Relaxed structures: SnGeSTe

One point defect at a time was put into SnGeSTe: Ge-on-Sn antisite; Te vacancy. The perfect cell has 28 atoms. Its lattice was held, and the atoms relaxed.

SnGeSTe (R3m), relaxed in r2SCAN+rVV10 (VASP):
{"group": "R3m", "cell": {"a": 4.123, "c": 21.314}, "sites": [["Ge", "3a", 0, 0, 0.494], ["S", "3a", 0, 0, 0.2497], ["Sn", "3a", 0, 0, 0.9784], ["Te", "3a", 0, 0, 0.7568]]}

A neutral Ge-on-Sn antisite in SnGeSTe (R3m), 28-atom cell, relaxed in r2SCAN+rVV10 (VASP):
{"group": "R3", "cell": {"a": 10.908, "c": 21.314}, "sites": [["Ge", "3a", 0, 0, 0.3115], ["Ge", "3a", 0, 0, 0.7919], ["Ge", "9b", 0.0459, 0.2367, 0.4586], ["Ge", "9b", 0.1437, 0.7146, 0.7924], ["S", "3a", 0, 0, 0.0353], ["S", "9b", 0.0475, 0.2378, 0.7017], ["S", "9b", 0.1566, 0.7117, 0.034], ["Sn", "9b", 0.0489, 0.2408, 0.9739], ["Sn", "9b", 0.1426, 0.7182, 0.3073], ["Te", "3a", 0, 0, 0.5302], ["Te", "9b", 0.0467, 0.2358, 0.1958], ["Te", "9b", 0.1432, 0.7147, 0.5289]]}

A neutral Ge-on-Sn antisite in SnGeSTe (R3m), 28-atom cell, relaxed in rev-vdW-DF2 (VASP):
{"group": "R3", "cell": {"a": 10.998, "c": 21.101}, "sites": [["Ge", "3a", 0, 0, 0.404], ["Ge", "3a", 0, 0, 0.9241], ["Ge", "9b", 0.0489, 0.8113, 0.5905], ["Ge", "9b", 0.1421, 0.4305, 0.9243], ["S", "3a", 0, 0, 0.677], ["S", "9b", 0.0453, 0.8231, 0.3453], ["S", "9b", 0.143, 0.4287, 0.677], ["Sn", "9b", 0.0505, 0.809, 0.0742], ["Sn", "9b", 0.1419, 0.4262, 0.408], ["Te", "3a", 0, 0, 0.1832], ["Te", "9b", 0.0481, 0.8096, 0.8514], ["Te", "9b", 0.1449, 0.4312, 0.1844]]}

A neutral Te vacancy in SnGeSTe (R3m), 28-atom cell, relaxed in r2SCAN+rVV10 (VASP):
{"group": "R3", "cell": {"a": 10.908, "c": 21.314}, "sites": [["Ge", "3a", 0, 0, 0.2161], ["Ge", "9b", 0.0401, 0.2263, 0.8831], ["Ge", "9b", 0.1447, 0.7171, 0.2216], ["S", "3a", 0, 0, 0.4641], ["S", "9b", 0.0128, 0.274, 0.1444], ["S", "9b", 0.1051, 0.6945, 0.4578], ["Sn", "3a", 0, 0, 0.7407], ["Sn", "9b", 0.0667, 0.2373, 0.3997], ["Sn", "9b", 0.1788, 0.7292, 0.7356], ["Te", "9b", 0.059, 0.2448, 0.6286], ["Te", "9b", 0.1457, 0.7217, 0.9519]]}

A neutral Te vacancy in SnGeSTe (R3m), 28-atom cell, relaxed in rev-vdW-DF2 (VASP):
{"group": "R3", "cell": {"a": 10.998, "c": 21.101}, "sites": [["Ge", "3a", 0, 0, 0.0706], ["Ge", "9b", 0.0509, 0.8101, 0.7332], ["Ge", "9b", 0.1476, 0.4403, 0.0705], ["S", "3a", 0, 0, 0.8191], ["S", "9b", 0.028, 0.7717, 0.4919], ["S", "9b", 0.0796, 0.3973, 0.8077], ["Sn", "3a", 0, 0, 0.5461], ["Sn", "9b", 0.0571, 0.8406, 0.2181], ["Sn", "9b", 0.1607, 0.4296, 0.5534], ["Te", "9b", 0.0558, 0.8128, 0.9987], ["Te", "9b", 0.1483, 0.4222, 0.3231]]}
